Relaxed structures: NaSc2BiO6

In NaSc2BiO6, one Na atom in 4 was replaced by Ca or Cd. All runs used one cell of 40 atoms, in which the atoms and the lattice relaxed.

NaSc2BiO6 (R3), relaxed in r2SCAN:
{"group": "R3", "cell": {"a": 5.481, "c": 14.687}, "sites": [["Bi", "3a", 0, 0, 0.5194], ["Na", "3a", 0, 0, 0.0017], ["O", "9b", 0.0189, 0.3453, 0.7923], ["O", "9b", 0.0783, 0.7176, 0.2863], ["Sc", "3a", 0, 0, 0.2222], ["Sc", "3a", 0, 0, 0.7239]]}

Ca substituting for Na in NaSc2BiO6 (R3), 1 in 4, spin-polarized, relaxed in r2SCAN:
{"group": "R3", "cell": {"a": 11.027, "c": 14.643}, "sites": [["Bi", "3a", 0, 0, 0.4794], ["Bi", "9b", 0.0016, 0.5009, 0.4842], ["Ca", "3a", 0, 0, 0.9986], ["Na", "9b", 0.0019, 0.5017, 0.9991], ["O", "9b", 0.0144, 0.8421, 0.206], ["O", "9b", 0.0152, 0.3409, 0.2071], ["O", "9b", 0.0387, 0.1806, 0.7137], ["O", "9b", 0.0414, 0.6811, 0.7135], ["O", "9b", 0.1412, 0.4624, 0.7122], ["O", "9b", 0.1531, 0.0268, 0.3794], ["O", "9b", 0.1588, 0.1487, 0.8769], ["O", "9b", 0.1638, 0.6727, 0.2071], ["Sc", "3a", 0, 0, 0.2752], ["Sc", "3a", 0, 0, 0.7748], ["Sc", "9b", 0.006, 0.5014, 0.2764], ["Sc", "9b", 0.1671, 0.8328, 0.1114]]}

Ca substituting for Na in NaSc2BiO6 (R3), 1 in 4, spin-polarized, relaxed in PBEsol:
{"group": "R3", "cell": {"a": 11.008, "c": 14.597}, "sites": [["Bi", "3a", 0, 0, 0.4799], ["Bi", "9b", 0.0014, 0.5008, 0.4844], ["Ca", "3a", 0, 0, 0.9991], ["Na", "9b", 0.002, 0.5019, 0.0006], ["O", "9b", 0.0154, 0.8428, 0.2062], ["O", "9b", 0.0162, 0.3418, 0.2071], ["O", "9b", 0.0398, 0.1802, 0.7131], ["O", "9b", 0.0426, 0.6806, 0.7129], ["O", "9b", 0.1404, 0.4623, 0.7116], ["O", "9b", 0.1539, 0.0288, 0.3786], ["O", "9b", 0.1582, 0.1476, 0.8772], ["O", "9b", 0.1621, 0.6725, 0.2071], ["Sc", "3a", 0, 0, 0.2752], ["Sc", "3a", 0, 0, 0.775], ["Sc", "9b", 0.0054, 0.5012, 0.2763], ["Sc", "9b", 0.1669, 0.8328, 0.1114]]}

Cd substituting for Na in NaSc2BiO6 (R3), 1 in 4, relaxed in r2SCAN:
{"group": "R3", "cell": {"a": 11.003, "c": 14.651}, "sites": [["Bi", "3a", 0, 0, 0.4796], ["Bi", "9b", 0.0006, 0.5004, 0.4842], ["Cd", "3a", 0, 0, 0.9987], ["Na", "9b", 0.0021, 0.5016, 0.9986], ["O", "9b", 0.0146, 0.8407, 0.2074], ["O", "9b", 0.0151, 0.3407, 0.2069], ["O", "9b", 0.0384, 0.1816, 0.7136], ["O", "9b", 0.0402, 0.6816, 0.7136], ["O", "9b", 0.1452, 0.467, 0.7121], ["O", "9b", 0.1537, 0.0275, 0.3794], ["O", "9b", 0.1584, 0.1501, 0.8764], ["O", "9b", 0.1629, 0.6721, 0.207], ["Sc", "3a", 0, 0, 0.2752], ["Sc", "3a", 0, 0, 0.7751], ["Sc", "9b", 0.0045, 0.5015, 0.2765], ["Sc", "9b", 0.1656, 0.8318, 0.1113]]}

Cd substituting for Na in NaSc2BiO6 (R3), 1 in 4, relaxed in PBEsol:
{"group": "R3", "cell": {"a": 10.983, "c": 14.611}, "sites": [["Bi", "3a", 0, 0, 0.4804], ["Bi", "9b", 0.0002, 0.5002, 0.4842], ["Cd", "3a", 0, 0, 0.9993], ["Na", "9b", 0.0022, 0.5016, 0.0002], ["O", "9b", 0.0155, 0.8415, 0.2077], ["O", "9b", 0.0159, 0.3418, 0.2066], ["O", "9b", 0.0395, 0.1813, 0.713], ["O", "9b", 0.0411, 0.681, 0.713], ["O", "9b", 0.1447, 0.467, 0.7116], ["O", "9b", 0.1546, 0.0295, 0.3788], ["O", "9b", 0.1578, 0.1492, 0.8763], ["O", "9b", 0.1608, 0.6722, 0.2072], ["Sc", "3a", 0, 0, 0.2753], ["Sc", "3a", 0, 0, 0.7752], ["Sc", "9b", 0.0038, 0.5015, 0.2764], ["Sc", "9b", 0.1655, 0.8317, 0.1114]]}

Cd substituting for Na in NaSc2BiO6 (R3), 1 in 4, relaxed in HSE06:
{"group": "R3", "cell": {"a": 10.975, "c": 14.662}, "sites": [["Bi", "3a", 0, 0, 0.4789], ["Bi", "9b", 0.0007, 0.5005, 0.4832], ["Cd", "3a", 0, 0, 0.9991], ["Na", "9b", 0.0023, 0.5018, 0.9997], ["O", "9b", 0.0123, 0.8393, 0.2069], ["O", "9b", 0.013, 0.3392, 0.2062], ["O", "9b", 0.0392, 0.1821, 0.7139], ["O", "9b", 0.041, 0.6822, 0.7141], ["O", "9b", 0.1455, 0.4667, 0.7126], ["O", "9b", 0.1533, 0.028, 0.3799], ["O", "9b", 0.1591, 0.1522, 0.8758], ["O", "9b", 0.1637, 0.671, 0.2063], ["Sc", "3a", 0, 0, 0.2754], ["Sc", "3a", 0, 0, 0.7755], ["Sc", "9b", 0.0044, 0.5013, 0.2765], ["Sc", "9b", 0.1655, 0.8318, 0.1117]]}
